Relaxed structures: Fe2Ni3

Biaxial strain was applied to Fe2Ni3 in the (0001) plane. Positive strain is tensile. The atoms and the rest of the lattice relaxed, so that the only stress is the imposed one.

Fe2Ni3 (P-3m1), -1.5% biaxial strain in the (0001) plane, spin-polarized, relaxed in PBE (VASP):
{"group": "P-3m1", "cell": {"a": 2.471, "c": 20.81}, "sites": [["Fe", "2d", "1/3", "2/3", 0.2469], ["Fe", "2d", "1/3", "2/3", 0.4474], ["Ni", "2d", "1/3", "2/3", 0.0492], ["Ni", "2d", "1/3", "2/3", 0.6526], ["Ni", "2d", "1/3", "2/3", 0.8515]]}

Fe2Ni3 (P-3m1), -3% biaxial strain in the (0001) plane, spin-polarized, relaxed in PBE (VASP) (doubtful: the run may have ended in a false, metastable or unconverged electronic or spin state):
{"group": "P-3m1", "cell": {"a": 2.434, "c": 20.624}, "sites": [["Fe", "2d", "1/3", "2/3", 0.2514], ["Fe", "2d", "1/3", "2/3", 0.4541], ["Ni", "2d", "1/3", "2/3", 0.0502], ["Ni", "2d", "1/3", "2/3", 0.6469], ["Ni", "2d", "1/3", "2/3", 0.8488]]}

Fe2Ni3 (P-3m1), -4.5% biaxial strain in the (0001) plane, spin-polarized, relaxed in PBE (VASP):
{"group": "P-3m1", "cell": {"a": 2.396, "c": 20.806}, "sites": [["Fe", "2d", "1/3", "2/3", 0.2514], ["Fe", "2d", "1/3", "2/3", 0.4539], ["Ni", "2d", "1/3", "2/3", 0.0502], ["Ni", "2d", "1/3", "2/3", 0.6471], ["Ni", "2d", "1/3", "2/3", 0.8488]]}
